Relaxed structures: InTe

In InTe, one In atom in 16 (4-fold site) was replaced by Al or Sb. All runs used one cell of 32 atoms, in which the atoms and the lattice relaxed.

InTe (I4/mcm), relaxed in vdW-DF-C09 (SIESTA):
{"group": "I4/mcm", "cell": {"a": 8.39, "c": 7.181}, "sites": [["In", "4a", 0, 0, 0.25], ["In", "4b", 0, 0.5, 0.25], ["Te", "8h", 0.1881, 0.3119, 0.5]]}

Al substituting for In (4-fold site) in InTe (I4/mcm), 1 in 16, relaxed in r2SCAN (VASP):
{"group": "I-4m2", "cell": {"a": 12.171, "c": 14.321}, "sites": [["Al", "2b", 0, 0, 0.5], ["In", "2a", 0, 0, 0], ["In", "2c", 0, 0.5, 0.25], ["In", "2d", 0, 0.5, 0.75], ["In", "4e", 0, 0, 0.2533], ["In", "4f", 0, 0.5, 0.0007], ["In", "8g", 0.2474, 0.2474, 0.5], ["In", "8h", 0.2494, 0.2506, 0.75], ["Te", "8i", 0, 0.1723, 0.3858], ["Te", "8i", 0, 0.1785, 0.8728], ["Te", "8i", 0, 0.3198, 0.1255], ["Te", "8i", 0, 0.3204, 0.6251]]}

Al substituting for In (4-fold site) in InTe (I4/mcm), 1 in 16, relaxed in PBEsol (VASP):
{"group": "I-4m2", "cell": {"a": 11.761, "c": 14.051}, "sites": [["Al", "2b", 0, 0, 0.5], ["In", "2a", 0, 0, 0], ["In", "2c", 0, 0.5, 0.25], ["In", "2d", 0, 0.5, 0.75], ["In", "4e", 0, 0, 0.2529], ["In", "4f", 0, 0.5, 0.0005], ["In", "8g", 0.2499, 0.2499, 0.5], ["In", "8h", 0.2499, 0.2501, 0.25], ["Te", "8i", 0, 0.1806, 0.3853], ["Te", "8i", 0, 0.1872, 0.8734], ["Te", "8i", 0, 0.3109, 0.1252], ["Te", "8i", 0, 0.3113, 0.6248]]}

Al substituting for In (4-fold site) in InTe (I4/mcm), 1 in 16, relaxed in vdW-DF-C09 (SIESTA):
{"group": "I-4m2", "cell": {"a": 11.86, "c": 14.283}, "sites": [["Al", "2b", 0, 0, 0.5], ["In", "2a", 0, 0, 0], ["In", "2c", 0, 0.5, 0.25], ["In", "2d", 0, 0.5, 0.75], ["In", "4e", 0, 0, 0.2526], ["In", "4f", 0, 0.5, 0.0004], ["In", "8g", 0.2497, 0.2497, 0.5], ["In", "8h", 0.2493, 0.2507, 0.25], ["Te", "8i", 0, 0.1802, 0.3851], ["Te", "8i", 0, 0.1871, 0.8736], ["Te", "8i", 0, 0.3111, 0.1253], ["Te", "8i", 0, 0.3115, 0.6248]]}

Sb substituting for In (4-fold site) in InTe (I4/mcm), 1 in 16, relaxed in r2SCAN (VASP) (doubtful: two programs disagree under PBEsol):
{"group": "I-4m2", "cell": {"a": 12.143, "c": 14.537}, "sites": [["In", "2a", 0, 0, 0], ["In", "2c", 0, 0.5, 0.25], ["In", "2d", 0, 0.5, 0.75], ["In", "4e", 0, 0, 0.2481], ["In", "4f", 0, 0.5, 0.5013], ["In", "8g", 0.2465, 0.2465, 0], ["In", "8h", 0.2488, 0.2512, 0.25], ["Sb", "2b", 0, 0, 0.5], ["Te", "8i", 0, 0.1802, 0.8762], ["Te", "8i", 0, 0.185, 0.3662], ["Te", "8i", 0, 0.3202, 0.6254], ["Te", "8i", 0, 0.3212, 0.1247]]}

Sb substituting for In (4-fold site) in InTe (I4/mcm), 1 in 16, relaxed in PBEsol (VASP) (doubtful: two programs disagree under PBEsol):
{"group": "I-4m2", "cell": {"a": 11.683, "c": 14.289}, "sites": [["In", "2a", 0, 0, 0], ["In", "2c", 0, 0.5, 0.25], ["In", "2d", 0, 0.5, 0.75], ["In", "4e", 0, 0, 0.2484], ["In", "4f", 0, 0.5, 0.5013], ["In", "8g", 0.2492, 0.2492, 0], ["In", "8h", 0.25, 0.25, 0.25], ["Sb", "2b", 0, 0, 0.5], ["Te", "8i", 0, 0.1895, 0.876], ["Te", "8i", 0, 0.1942, 0.3673], ["Te", "8i", 0, 0.3097, 0.6252], ["Te", "8i", 0, 0.3116, 0.1245]]}

Sb substituting for In (4-fold site) in InTe (I4/mcm), 1 in 16, relaxed in vdW-DF-C09 (SIESTA):
{"group": "I-4m2", "cell": {"a": 11.802, "c": 14.506}, "sites": [["In", "2a", 0, 0, 0], ["In", "2c", 0, 0.5, 0.25], ["In", "2d", 0, 0.5, 0.75], ["In", "4e", 0, 0, 0.248], ["In", "4f", 0, 0.5, 0.5011], ["In", "8g", 0.2493, 0.2493, 0], ["In", "8h", 0.2496, 0.2504, 0.75], ["Sb", "2b", 0, 0, 0.5], ["Te", "8i", 0, 0.1893, 0.8761], ["Te", "8i", 0, 0.1941, 0.3668], ["Te", "8i", 0, 0.3104, 0.6252], ["Te", "8i", 0, 0.312, 0.1245]]}
